Orthorhombic Ti4VMo from first principles

This crystal was modelled from V5Mo (Cmmm) by replacing 80% of the V by Ti in an ordered pattern.

Our DFT code relaxed the cell in r2SCAN, with our DFT code's soft PAW datasets, plane waves to 500 eV, Gaussian smearing of 0.1 eV. A copy was also relaxed with the hybrid HSE06 (our DFT code), PBEsol (our DFT code) and the machine-learned potential PET-OMat-S.

Computing times, on virtual CPUs of a shared AMD EPYC server
Method | k-points | One run
r2SCAN (our DFT code) | 10×10×13 | 2 min on 1 CPU
r2SCAN (GPAW) | 10×10×13 | not given
PBEsol (our DFT code) | 10×10×13 | 75 s on 1 CPU
r2SCAN+SOC (our DFT code) | 10×10×13 | 1.9 min on 2 CPUs
HSE06 (our DFT code) | 8×8×11 | 59 s on 8 CPUs
HISS (our DFT code) | 8×8×11 | 74 s on 8 CPUs
PET-OMat-S | n/a | under 1 s on 1 CPU
One run is the wall time to compute the 6-atom cell from scratch, at fixed geometry with those k-points, plus any analysis of its bands, orbitals and charges, which differs between methods.

A machine-learned potential finds that this structure, once disturbed, distorts and gains at least 7 meV per atom. HSE06 tends to make a metal's bands too wide and its moments too large, so a GGA is often nearer to measurement. The density of states is a broadened average over interpolated bands, and can be 20% or more from the value at the Fermi level itself.

The crystal is orthorhombic (Amm2). Its primitive cell in POSCAR format:
Ti4VMo
1.0
2.2622 -6.802 0
2.2622 6.802 0
0 0 3.1364
Ti V Mo
4 1 1
Direct
0.0042 0.9958 0
0.6511 0.3489 0
0.3463 0.6537 0
0.8212 0.1788 0.5
0.1769 0.8231 0.5
0.5003 0.4997 0.5

Formation energy (eV/atom): r2SCAN gives 0.041, HSE06 gives 0.072, PBEsol gives 0.026, PET-OMat-S gives 0.026
Volume per atom (Å³): r2SCAN gives 16.09, HSE06 gives 16.12, PBEsol gives 15.54, PET-OMat-S gives 16.23
Density of states within 0.4 eV of E_F (states/eV per atom): r2SCAN gives 1.49, HSE06 gives 0.85, PBEsol gives 1.62

It has no band gap in r2SCAN, and the states at the Fermi level are mainly Ti d and V d. It has none in HSE06 or HISS either.

At 0 K, PBEsol finds it unstable against strain. In r2SCAN it is unstable against its elements.